Relaxed structures: Ti2GaC

A uniaxial stress strained Ti2GaC along [1-100]. Positive strain is tensile. Indices refer to the conventional cell of the ordered crystal (R3m). The atoms and the rest of the lattice relaxed, so that the only stress is the imposed one.

Ti2GaC (R3m), -2% uniaxial strain along [1-100], relaxed in r2SCAN:
{"group": "Cm", "cell": {"a": 5.192, "b": 3.071, "c": 6.97, "beta": 104.35}, "sites": [["C", "2a", 0.1082, 0.5, 0.8275], ["Ga", "2a", 0.4438, 0, 0.3241], ["Ti", "2a", 0.2168, 0, 0.6536], ["Ti", "2a", 0.4978, 0.5, 0.9945]]}

Ti2GaC (R3m), -2% uniaxial strain along [1-100], relaxed in PBEsol:
{"group": "Cm", "cell": {"a": 5.154, "b": 3.049, "c": 6.928, "beta": 104.31}, "sites": [["C", "2a", 0.108, 0.5, 0.8271], ["Ga", "2a", 0.444, 0, 0.3241], ["Ti", "2a", 0.2165, 0, 0.6538], ["Ti", "2a", 0.498, 0.5, 0.9947]]}

Ti2GaC (R3m), -2% uniaxial strain along [1-100], relaxed in HSE06:
{"group": "Cm", "cell": {"a": 5.169, "b": 3.058, "c": 6.974, "beta": 104.29}, "sites": [["C", "2a", 0.1082, 0.5, 0.8275], ["Ga", "2a", 0.4439, 0, 0.3247], ["Ti", "2a", 0.2174, 0, 0.6552], ["Ti", "2a", 0.4971, 0.5, 0.9925]]}

Ti2GaC (R3m), -1% uniaxial strain along [1-100], relaxed in r2SCAN:
{"group": "Cm", "cell": {"a": 5.245, "b": 3.065, "c": 6.964, "beta": 104.53}, "sites": [["C", "2a", 0.1088, 0.5, 0.8276], ["Ga", "2a", 0.4425, 0, 0.3241], ["Ti", "2a", 0.2174, 0, 0.6538], ["Ti", "2a", 0.4979, 0.5, 0.9943]]}

Ti2GaC (R3m), -1% uniaxial strain along [1-100], relaxed in PBEsol:
{"group": "Cm", "cell": {"a": 5.207, "b": 3.043, "c": 6.921, "beta": 104.5}, "sites": [["C", "2a", 0.1086, 0.5, 0.8272], ["Ga", "2a", 0.4426, 0, 0.3241], ["Ti", "2a", 0.2173, 0, 0.654], ["Ti", "2a", 0.4981, 0.5, 0.9945]]}

Ti2GaC (R3m), -1% uniaxial strain along [1-100], relaxed in HSE06:
{"group": "Cm", "cell": {"a": 5.222, "b": 3.051, "c": 6.968, "beta": 104.46}, "sites": [["C", "2a", 0.1087, 0.5, 0.8275], ["Ga", "2a", 0.4426, 0, 0.3247], ["Ti", "2a", 0.218, 0, 0.6553], ["Ti", "2a", 0.4972, 0.5, 0.9922]]}

Ti2GaC (R3m), +1% uniaxial strain along [1-100], relaxed in r2SCAN:
{"group": "Cm", "cell": {"a": 5.351, "b": 3.053, "c": 6.951, "beta": 104.88}, "sites": [["C", "2a", 0.3903, 0, 0.1722], ["Ga", "2a", 0.0597, 0.5, 0.6759], ["Ti", "2a", 0.0018, 0, 0.0061], ["Ti", "2a", 0.2816, 0.5, 0.346]]}

Ti2GaC (R3m), +1% uniaxial strain along [1-100], relaxed in PBEsol:
{"group": "Cm", "cell": {"a": 5.312, "b": 3.031, "c": 6.907, "beta": 104.87}, "sites": [["C", "2a", 0.3904, 0, 0.1726], ["Ga", "2a", 0.0598, 0.5, 0.6759], ["Ti", "2a", 0.0018, 0, 0.0058], ["Ti", "2a", 0.2814, 0.5, 0.3458]]}

Ti2GaC (R3m), +1% uniaxial strain along [1-100], relaxed in HSE06:
{"group": "Cm", "cell": {"a": 5.328, "b": 3.039, "c": 6.956, "beta": 104.79}, "sites": [["C", "2a", 0.3903, 0, 0.1722], ["Ga", "2a", 0.0595, 0.5, 0.6754], ["Ti", "2a", 0.0025, 0, 0.0082], ["Ti", "2a", 0.2811, 0.5, 0.3444]]}

Ti2GaC (R3m), +2% uniaxial strain along [1-100], relaxed in r2SCAN:
{"group": "Cm", "cell": {"a": 5.404, "b": 3.048, "c": 6.945, "beta": 105.05}, "sites": [["C", "2a", 0.3899, 0, 0.1721], ["Ga", "2a", 0.0606, 0.5, 0.676], ["Ti", "2a", 0.0016, 0, 0.0062], ["Ti", "2a", 0.2813, 0.5, 0.3459]]}

Ti2GaC (R3m), +2% uniaxial strain along [1-100], relaxed in PBEsol:
{"group": "Cm", "cell": {"a": 5.365, "b": 3.025, "c": 6.9, "beta": 105.05}, "sites": [["C", "2a", 0.39, 0, 0.1725], ["Ga", "2a", 0.0608, 0.5, 0.676], ["Ti", "2a", 0.0017, 0, 0.006], ["Ti", "2a", 0.2809, 0.5, 0.3457]]}

Ti2GaC (R3m), +2% uniaxial strain along [1-100], relaxed in HSE06:
{"group": "Cm", "cell": {"a": 5.38, "b": 3.034, "c": 6.95, "beta": 104.96}, "sites": [["C", "2a", 0.3899, 0, 0.1721], ["Ga", "2a", 0.0603, 0.5, 0.6754], ["Ti", "2a", 0.0023, 0, 0.0083], ["Ti", "2a", 0.2809, 0.5, 0.3443]]}

Ti2GaC (R3m), +2% uniaxial strain along [1-100], other dimensions held, relaxed in r2SCAN:
{"group": "Cm", "cell": {"a": 5.404, "b": 3.059, "c": 6.967, "beta": 104.99}, "sites": [["C", "2a", 0.39, 0, 0.1721], ["Ga", "2a", 0.0602, 0.5, 0.6759], ["Ti", "2a", 0.0019, 0, 0.0067], ["Ti", "2a", 0.2813, 0.5, 0.3454]]}

Ti2GaC (R3m), +2% uniaxial strain along [1-100], other dimensions held, relaxed in PBEsol:
{"group": "Cm", "cell": {"a": 5.365, "b": 3.037, "c": 6.923, "beta": 104.97}, "sites": [["C", "2a", 0.3901, 0, 0.1726], ["Ga", "2a", 0.0605, 0.5, 0.676], ["Ti", "2a", 0.002, 0, 0.0066], ["Ti", "2a", 0.2808, 0.5, 0.3451]]}

Ti2GaC (R3m), +2% uniaxial strain along [1-100], other dimensions held, relaxed in HSE06:
{"group": "Cm", "cell": {"a": 5.38, "b": 3.045, "c": 6.969, "beta": 104.91}, "sites": [["C", "2a", 0.39, 0, 0.1721], ["Ga", "2a", 0.06, 0.5, 0.6754], ["Ti", "2a", 0.0025, 0, 0.0088], ["Ti", "2a", 0.2809, 0.5, 0.3439]]}
